Relaxed structures: Nb3AlC2N2

One point defect at a time was put into Nb3AlC2N2: C vacancy (site 1 of 2); N vacancy (next to 1 Al and 3 Nb); Al-on-Nb antisite (next to 1 C and 3 N). The perfect cell has 32 atoms. Its lattice was held, and the atoms relaxed.

Nb3AlC2N2 (P3m1), relaxed in r2SCAN:
{"group": "P3m1", "cell": {"a": 3.264, "c": 11.264}, "sites": [["Al", "1a", 0, 0, 0.2503], ["C", "1a", 0, 0, 0.5538], ["C", "1c", "2/3", "1/3", 0.8214], ["N", "1a", 0, 0, 0.0824], ["N", "1c", "2/3", "1/3", 0.2961], ["Nb", "1a", 0, 0, 0.7413], ["Nb", "1c", "2/3", "1/3", 0.4863], ["Nb", "1c", "2/3", "1/3", 0.9984]]}

A neutral C vacancy (site 1 of 2) in Nb3AlC2N2 (P3m1), 32-atom cell, relaxed in r2SCAN:
{"group": "P3m1", "cell": {"a": 6.528, "c": 11.264}, "sites": [["Al", "1a", 0, 0, 0.7579], ["Al", "3d", 0.0022, 0.5011, 0.7483], ["C", "1a", 0, 0, 0.4507], ["C", "3d", 0.3339, 0.167, 0.191], ["C", "3d", 0.5007, 0.0014, 0.4369], ["N", "1a", 0, 0, 0.9282], ["N", "1b", "1/3", "2/3", 0.6979], ["N", "3d", 0.009, 0.5045, 0.9172], ["N", "3d", 0.3328, 0.1664, 0.7025], ["Nb", "1a", 0, 0, 0.2682], ["Nb", "1b", "1/3", "2/3", 0.5032], ["Nb", "1b", "1/3", "2/3", 0.9952], ["Nb", "3d", 0.0327, 0.5163, 0.2464], ["Nb", "3d", 0.3396, 0.1698, 0.5123], ["Nb", "3d", 0.3521, 0.1761, 0.0118]]}

A neutral C vacancy (site 1 of 2) in Nb3AlC2N2 (P3m1), 32-atom cell, relaxed in PBEsol:
{"group": "P3m1", "cell": {"a": 6.488, "c": 11.226}, "sites": [["Al", "1c", "2/3", "1/3", 0.7547], ["Al", "3d", 0.1658, 0.3316, 0.7488], ["C", "1c", "2/3", "1/3", 0.4519], ["C", "3d", 0.002, 0.501, 0.191], ["C", "3d", 0.166, 0.3321, 0.4348], ["N", "1a", 0, 0, 0.6981], ["N", "1c", "2/3", "1/3", 0.9281], ["N", "3d", 0.1639, 0.3277, 0.9195], ["N", "3d", 0.5003, 0.0007, 0.7018], ["Nb", "1a", 0, 0, 0.0016], ["Nb", "1a", 0, 0, 0.5056], ["Nb", "1c", "2/3", "1/3", 0.2689], ["Nb", "3d", 0.0085, 0.5042, 0.5118], ["Nb", "3d", 0.0105, 0.5053, 0.0107], ["Nb", "3d", 0.1499, 0.2998, 0.2456]]}

A neutral N vacancy (next to 1 Al and 3 Nb) in Nb3AlC2N2 (P3m1), 32-atom cell, relaxed in r2SCAN:
{"group": "P3m1", "cell": {"a": 6.528, "c": 11.264}, "sites": [["Al", "1a", 0, 0, 0.761], ["Al", "3d", 0.0012, 0.5006, 0.7489], ["C", "1a", 0, 0, 0.4422], ["C", "1b", "1/3", "2/3", 0.1738], ["C", "3d", 0.3357, 0.1678, 0.1791], ["C", "3d", 0.5013, 0.0025, 0.4475], ["N", "1b", "1/3", "2/3", 0.7032], ["N", "3d", 0.0034, 0.5017, 0.9168], ["N", "3d", 0.3324, 0.1662, 0.7061], ["Nb", "1a", 0, 0, 0.2546], ["Nb", "1b", "1/3", "2/3", 0.512], ["Nb", "1b", "1/3", "2/3", 0.9924], ["Nb", "3d", 0.0022, 0.5011, 0.259], ["Nb", "3d", 0.3306, 0.1653, 0.5145], ["Nb", "3d", 0.3459, 0.1729, 0.0022]]}

A neutral N vacancy (next to 1 Al and 3 Nb) in Nb3AlC2N2 (P3m1), 32-atom cell, relaxed in PBEsol:
{"group": "P3m1", "cell": {"a": 6.488, "c": 11.226}, "sites": [["Al", "1a", 0, 0, 0.7626], ["Al", "3d", 0.0015, 0.5008, 0.7479], ["C", "1a", 0, 0, 0.4424], ["C", "1b", "1/3", "2/3", 0.1764], ["C", "3d", 0.3342, 0.1671, 0.1787], ["C", "3d", 0.5016, 0.0032, 0.4471], ["N", "1b", "1/3", "2/3", 0.7012], ["N", "3d", 0.0038, 0.5019, 0.917], ["N", "3d", 0.3316, 0.1658, 0.7052], ["Nb", "1a", 0, 0, 0.2563], ["Nb", "1b", "1/3", "2/3", 0.5113], ["Nb", "1b", "1/3", "2/3", 0.9953], ["Nb", "3d", 0.001, 0.5005, 0.2593], ["Nb", "3d", 0.3308, 0.1654, 0.515], ["Nb", "3d", 0.3465, 0.1733, 0.002]]}

A neutral Al-on-Nb antisite (next to 1 C and 3 N) in Nb3AlC2N2 (P3m1), 32-atom cell, relaxed in r2SCAN:
{"group": "P3m1", "cell": {"a": 6.528, "c": 11.264}, "sites": [["Al", "1a", 0, 0, 0.7563], ["Al", "1b", "1/3", "2/3", 0.9824], ["Al", "3d", 0.0031, 0.5015, 0.7521], ["C", "1a", 0, 0, 0.4447], ["C", "1b", "1/3", "2/3", 0.1588], ["C", "3d", 0.3417, 0.1708, 0.1807], ["C", "3d", 0.5011, 0.0023, 0.446], ["N", "1a", 0, 0, 0.9231], ["N", "1b", "1/3", "2/3", 0.7032], ["N", "3d", 0.0192, 0.5096, 0.9224], ["N", "3d", 0.3346, 0.1673, 0.7057], ["Nb", "1a", 0, 0, 0.2576], ["Nb", "1b", "1/3", "2/3", 0.5106], ["Nb", "3d", 0.0136, 0.5068, 0.2571], ["Nb", "3d", 0.3329, 0.1665, 0.5142], ["Nb", "3d", 0.3576, 0.1788, 0.0028]]}

A neutral Al-on-Nb antisite (next to 1 C and 3 N) in Nb3AlC2N2 (P3m1), 32-atom cell, relaxed in PBEsol:
{"group": "P3m1", "cell": {"a": 6.488, "c": 11.226}, "sites": [["Al", "1a", 0, 0, 0.9831], ["Al", "1c", "2/3", "1/3", 0.7545], ["Al", "3d", 0.1657, 0.3314, 0.7512], ["C", "1a", 0, 0, 0.1598], ["C", "1c", "2/3", "1/3", 0.444], ["C", "3d", 0.0097, 0.5049, 0.1815], ["C", "3d", 0.167, 0.3341, 0.4457], ["N", "1a", 0, 0, 0.703], ["N", "1c", "2/3", "1/3", 0.923], ["N", "3d", 0.001, 0.5005, 0.7043], ["N", "3d", 0.1588, 0.3177, 0.9226], ["Nb", "1a", 0, 0, 0.5129], ["Nb", "1c", "2/3", "1/3", 0.2571], ["Nb", "3d", 0.0201, 0.5101, 0.0038], ["Nb", "3d", 0.1603, 0.3206, 0.2583], ["Nb", "3d", 0.5003, 0.0006, 0.5136]]}
